Relaxed structures: MoCoSi

In MoCoSi, every Mo atom was replaced by Nb or W. Each began in the structure of MoCoSi, and the atoms and the lattice relaxed within its symmetry.

WCoSi (F-43m), relaxed in PBEsol (VASP):
{"group": "F-43m", "cell": {"a": 5.503}, "sites": [["Co", "4a", 0, 0, 0], ["Si", "4c", 0.25, 0.25, 0.25], ["W", "4d", 0.25, 0.25, 0.75]]}

WCoSi (F-43m), relaxed in LDA (Quantum ESPRESSO):
{"group": "F-43m", "cell": {"a": 5.464}, "sites": [["Co", "4a", 0, 0, 0], ["Si", "4c", 0.25, 0.25, 0.25], ["W", "4d", 0.25, 0.25, 0.75]]}

NbCoSi (F-43m), held on the lattice of MoCoSi, spin-polarized, relaxed in PBEsol (VASP):
{"group": "F-43m", "cell": {"a": 5.491}, "sites": [["Co", "4a", 0, 0, 0], ["Nb", "4d", 0.25, 0.25, 0.75], ["Si", "4c", 0.25, 0.25, 0.25]]}

NbCoSi (F-43m), held on the lattice of MoCoSi, spin-polarized, relaxed in LDA (Quantum ESPRESSO):
{"group": "F-43m", "cell": {"a": 5.449}, "sites": [["Co", "4a", 0, 0, 0], ["Nb", "4d", 0.25, 0.25, 0.75], ["Si", "4c", 0.25, 0.25, 0.25]]}

NbCoSi (F-43m), held on the lattice of MoCoSi, spin-polarized, relaxed in r2SCAN (VASP):
{"group": "F-43m", "cell": {"a": 5.517}, "sites": [["Co", "4a", 0, 0, 0], ["Nb", "4d", 0.25, 0.25, 0.75], ["Si", "4c", 0.25, 0.25, 0.25]]}
